Relaxed structures: K2PdNiH6

Films of K2PdNiH6 with (11-20) faces were cut to different thicknesses. Each has the bulk's composition, and bare surfaces. The in-plane lattice was held at the bulk's, and all atoms relaxed.

The (11-20) surface of K2PdNiH6 (P-3m1), 5.6 Å film, relaxed in r2SCAN:
20
Lattice="4.9813 0 0 0 9.7238 0 0 0 17.878" pbc="T T F"
H 1.048 4.381 6.874
H 3.933 5.343 6.874
K 1.249 1.87 7.532
K 3.732 7.854 7.532
H 3.98 3.642 7.805
H 1.001 6.081 7.805
Ni 0 4.862 7.935
Pd 2.491 4.862 7.857
H 3.941 0.626 8.868
H 1.04 9.098 8.868
H 1.04 4.236 9.01
H 3.941 5.488 9.01
Ni 0 0 9.943
Pd 2.491 0 10.021
H 1.001 1.219 10.073
H 3.98 8.504 10.073
K 3.732 2.992 10.346
K 1.249 6.732 10.346
H 3.933 0.481 11.004
H 1.048 9.243 11.004

The (11-20) surface of K2PdNiH6 (P-3m1), 5.6 Å film, relaxed in PBEsol:
20
Lattice="4.9452 0 0 0 9.6843 0 0 0 17.878" pbc="T T F"
H 1.071 4.375 6.882
H 3.874 5.309 6.882
K 1.21 1.863 7.531
K 3.735 7.821 7.531
H 3.891 3.637 7.802
H 1.054 6.047 7.802
Ni 0 4.842 7.948
Pd 2.473 4.842 7.888
H 3.874 0.634 8.863
H 1.071 9.05 8.863
H 1.071 4.208 9.014
H 3.874 5.476 9.014
Ni 0 0 9.93
Pd 2.473 0 9.99
H 1.054 1.205 10.076
H 3.891 8.48 10.076
K 3.735 2.979 10.347
K 1.21 6.706 10.347
H 3.874 0.467 10.996
H 1.071 9.218 10.996

The (11-20) surface of K2PdNiH6 (P-3m1), 8.4 Å film, relaxed in r2SCAN:
30
Lattice="4.9813 0 0 0 9.7238 0 0 0 20.6737" pbc="T T F"
H 1.089 4.359 6.609
H 3.892 5.365 6.609
H 4.044 3.604 7.576
Ni 0 4.862 7.645
Pd 2.491 4.862 7.62
H 0.938 6.119 7.576
K 1.249 1.841 7.696
K 3.733 7.883 7.696
H 1.089 4.29 8.7
H 3.892 5.434 8.7
H 3.881 0.557 9.259
H 1.101 9.167 9.259
Ni 0 0 10.337
Pd 2.491 0 10.337
H 0.918 1.259 10.337
K 3.757 3.244 10.337
K 1.224 6.48 10.337
H 4.064 8.465 10.337
H 3.881 0.557 11.415
H 1.101 9.167 11.415
H 1.089 4.29 11.973
H 3.892 5.434 11.973
K 1.249 1.841 12.978
Ni 0 4.862 13.028
K 3.733 7.883 12.978
H 4.044 3.604 13.098
Pd 2.491 4.862 13.053
H 0.938 6.119 13.098
H 1.089 4.359 14.065
H 3.892 5.365 14.065

The (11-20) surface of K2PdNiH6 (P-3m1), 8.4 Å film, relaxed in PBEsol:
30
Lattice="4.9452 0 0 0 9.6843 0 0 0 20.6737" pbc="T T F"
H 1.091 4.327 6.611
H 3.854 5.358 6.611
H 3.896 3.628 7.568
Pd 2.473 4.842 7.619
H 1.049 6.056 7.568
K 1.194 1.823 7.709
Ni 0 4.842 7.656
K 3.751 7.861 7.709
H 1.095 4.249 8.704
H 3.85 5.435 8.704
H 3.85 0.594 9.273
H 1.095 9.09 9.273
Ni 0 0 10.337
Pd 2.473 0 10.337
H 1.048 1.217 10.337
K 3.73 3.242 10.337
K 1.215 6.442 10.337
H 3.897 8.467 10.337
H 3.85 0.594 11.401
H 1.095 9.09 11.401
H 1.095 4.249 11.97
H 3.85 5.435 11.97
K 1.194 1.823 12.965
Ni 0 4.842 13.018
K 3.751 7.861 12.965
H 3.896 3.628 13.106
Pd 2.473 4.842 13.054
H 1.049 6.056 13.106
H 1.091 4.327 14.063
H 3.854 5.358 14.063

The (11-20) surface of K2PdNiH6 (P-3m1), 11.2 Å film, relaxed in r2SCAN:
40
Lattice="4.9813 0 0 0 9.7238 0 0 0 23.4694" pbc="T T F"
H 1.111 4.386 6.688
H 3.87 5.338 6.688
K 1.293 1.857 7.642
K 3.689 7.867 7.642
H 4.094 3.583 7.667
Ni 0 4.862 7.723
Pd 2.491 4.862 7.721
H 0.887 6.141 7.667
H 1.104 4.294 8.778
H 3.877 5.429 8.778
H 3.929 0.604 9.097
H 1.052 9.12 9.097
Ni 0 0 10.163
Pd 2.491 0 10.197
H 1.01 1.223 10.224
H 3.972 8.501 10.224
K 3.794 3.247 10.44
K 1.187 6.477 10.44
H 3.926 0.582 11.213
H 1.055 9.142 11.213
H 1.055 4.28 12.256
H 3.926 5.444 12.256
K 1.187 1.615 13.03
K 3.794 8.109 13.03
H 3.972 3.639 13.246
H 1.01 6.085 13.246
Ni 0 4.862 13.306
Pd 2.491 4.862 13.272
H 1.052 4.258 14.372
H 3.929 5.466 14.372
H 3.877 0.568 14.692
H 1.104 9.156 14.692
Ni 0 0 15.746
Pd 2.491 0 15.748
H 0.887 1.279 15.802
K 3.689 3.005 15.828
K 1.293 6.718 15.828
H 4.094 8.445 15.802
H 3.87 0.476 16.782
H 1.111 9.248 16.782

The (11-20) surface of K2PdNiH6 (P-3m1), 11.2 Å film, relaxed in PBEsol:
40
Lattice="4.9452 0 0 0 9.6843 0 0 0 23.4694" pbc="T T F"
H 1.087 4.348 6.705
H 3.859 5.337 6.705
K 1.195 1.843 7.643
K 3.75 7.842 7.643
H 3.872 3.639 7.675
Pd 2.473 4.842 7.721
H 1.073 6.045 7.675
Ni 0 4.842 7.76
H 1.088 4.226 8.808
H 3.857 5.458 8.808
H 3.865 0.612 9.091
H 1.08 9.072 9.091
Ni 0 0 10.154
Pd 2.473 0 10.177
H 1.061 1.209 10.222
H 3.884 8.475 10.222
K 3.752 3.244 10.446
K 1.194 6.441 10.446
H 3.865 0.582 11.196
H 1.081 9.102 11.196
H 1.081 4.26 12.273
H 3.865 5.424 12.273
K 1.194 1.599 13.024
K 3.752 8.086 13.024
H 3.884 3.633 13.247
H 1.061 6.051 13.247
Ni 0 4.842 13.315
Pd 2.473 4.842 13.293
H 1.08 4.23 14.378
H 3.865 5.454 14.378
H 3.857 0.616 14.661
H 1.088 9.068 14.661
Ni 0 0 15.709
Pd 2.473 0 15.748
H 1.073 1.203 15.795
K 3.75 2.999 15.826
K 1.195 6.685 15.826
H 3.872 8.481 15.795
H 3.859 0.494 16.764
H 1.087 9.19 16.764
